YTaSiGe (Pc)

YTaSiGe was derived from YTaSi2 (Pmc21; itself made from HfSi by substitution) by making a 2 + 2 superlattice of Si and Ge (100) planes (on the ordered crystal's own axes).

We optimised the atoms and lattice with plane-wave r2SCAN in VASP, keeping the symmetry. For comparison we relaxed it with PBEsol (GPAW) and the machine-learned potential MACE-MPA-0.

Computing times, on virtual CPUs of a shared server
Method | k-points | One run
r2SCAN (VASP) | 6×4×4 | not given
PBEsol (GPAW) | 6×4×4 | 2.4 min on 8 CPUs
r2SCAN+rVV10 (VASP) | 6×4×4 | not given
MACE-MPA-0 | n/a | under 1 s on 1 CPU
One run is the wall time to compute the 16-atom cell from scratch, at fixed geometry with those k-points, plus any analysis of its bands, orbitals and charges, which differs between methods.

The density of states is a broadened average over interpolated bands, and can be 20% or more from the value at the Fermi level itself.

data_YTaSiGe
_symmetry_space_group_name_H-M 'Pc'
_symmetry_Int_Tables_number 7
_cell_length_a 7.739
_cell_length_b 5.375
_cell_length_c 7.066
_cell_angle_alpha 90
_cell_angle_beta 90.02
_cell_angle_gamma 90
loop_
_atom_site_label
_atom_site_fract_x
_atom_site_fract_y
_atom_site_fract_z
Ge1 0.0032 0.6139 0.4572
Si1 0.4966 0.6259 0.4609
Ge2 0.7475 0.0971 0.0457
Si2 0.2523 0.1064 0.0432
Y1 0.7469 0.6186 0.1771
Y2 0.2529 0.6255 0.1744
Ta1 0.0075 0.1193 0.3197
Ta2 0.4931 0.1254 0.3218

Property | r2SCAN | PBEsol | MACE-MPA-0
Formation energy (eV/atom) | −0.483 | −0.542 | −0.463
Volume per atom (Å³) | 18.37 | 17.98 | 18.58
Bulk modulus (GPa) | n/a | n/a | 135
Density of states within 0.4 eV of E_F (states/eV per atom) | 0.32 | 0.34 | n/a

It has no band gap in r2SCAN, and the states at the Fermi level are mainly Ta d and Y d.

At 0 K, MACE-MPA-0 finds no imaginary vibration in a supercell of 32 atoms.